Crystal record: Al4B3N3As4 (R3m)

This crystal was built from Al4B3P3As4 (R3m; itself made from AlAs by substitution) by replacing P by N.

Structure relaxed by r2SCAN in the program VASP. Relaxed separately: PBEsol (VASP) and the machine-learned potential PET-MAD-S 1.6.

Computing times, on virtual CPUs of a shared Intel Xeon server
Method | k-points | One run
r2SCAN (VASP) | 10×10×10 | 4.1 min on 8 CPUs
PBEsol (VASP) | 10×10×10 | 3.9 min on 4 CPUs
SCAN (VASP) | 10×10×10 | 47 min on 4 CPUs
PET-MAD-S 1.6 | n/a | under 1 s on 1 CPU
One run is the wall time to compute the 14-atom cell from scratch, at fixed geometry with those k-points, plus any analysis of its bands, orbitals and charges, which differs between methods.

An atom moved by 1.7 Å as the cell relaxed, so its bonds may not be those that it was built with. The cell's proportions changed by 56% as it relaxed. A machine-learned potential finds that this structure, once disturbed, distorts and gains at least 61 meV per atom. The density of states is a broadened average over interpolated bands, and can be 20% or more from the value at the Fermi level itself.

The crystal is trigonal (R3m). Its primitive cell in extended XYZ format, in Å:
14
Lattice="0 -1.4227 2.4641 0 -1.4227 -2.4641 26.8668 1.4227 -0.8214" pbc="T T T"
B 19.544 0 -1.643
B 10.861 0 0
B 3.06 -1.423 -0.821
Al 0.678 0 0
Al 24.943 0 0
Al 15.687 -1.423 -0.821
Al 8.444 -1.423 0.821
N 26.84 0 0
N 10.441 -1.423 0.821
N 2.587 0 0
As 21.564 0 -1.643
As 18.427 -1.423 -0.821
As 13.058 0 0
As 5.218 -1.423 -0.821

At 0 K, PET-MAD-S 1.6 finds it unstable, with imaginary vibration at the zone centre (down to 29i cm⁻¹).

Formation energy (eV/atom): r2SCAN gives −0.154, PBEsol gives −0.174, PET-MAD-S 1.6 gives −0.131
Volume per atom (Å³): r2SCAN gives 13.45, PBEsol gives 12.98, PET-MAD-S 1.6 gives 13.68
Density of states within 0.4 eV of E_F (states/eV per atom): r2SCAN gives 0.19, PBEsol gives 0.20

It has no band gap in r2SCAN.